Crystal record: BeCd2O3 (Imm2)

BeCd2O3 was derived from BeZn2O3 (Imm2; itself made from ZnO by substitution) by replacing Zn by Cd.

PBE: plane-wave DFT (VASP), gave the structure
MACE-MPA-0: machine-learned potential, relaxed for itself

Computing times, on virtual CPUs of a shared server
Method | k-points | One run
PBE (VASP) | 11×11×11 | 3 min on 2 CPUs
MACE-MPA-0 | n/a | under 1 s on 1 CPU
One run is the wall time to compute the 6-atom cell from scratch, at fixed geometry with those k-points, plus any analysis of its bands, orbitals and charges, which differs between methods.

{"space_group": "Imm2 (No. 44)", "abc_angstrom": [3.194, 9.971, 4.85], "angles": [90, 90, 90], "sites": [["Be", "2a", 0, 0, 0.0137], ["O", "4d", 0, 0.1379, 0.1938], ["O", "2b", 0, 0.5, 0.3296], ["Cd", "4d", 0, 0.3409, 0.0095]]}

Be has 4 O at 1.63 to 1.83 Å; Cd has 4 O at 2.21 to 2.22 Å.

Property | Method and value
Band gap (eV) | PBE gives 0.49
Formation energy (eV/atom) | PBE gives −1.455
Volume per atom (Å³) | PBE gives 12.87, MACE-MPA-0 gives 12.82
Bulk modulus (GPa) | MACE-MPA-0 gives 119
Harmonic-mean electron mass (m_e) | PBE gives 0.152
Harmonic-mean hole mass (m_e) | PBE gives 0.34

In PBE the gap is direct; the valence edge is mainly O p; the conduction edge is mainly Cd s and O s.

At 0 K, MACE-MPA-0 finds no imaginary vibration in a supercell of 24 atoms.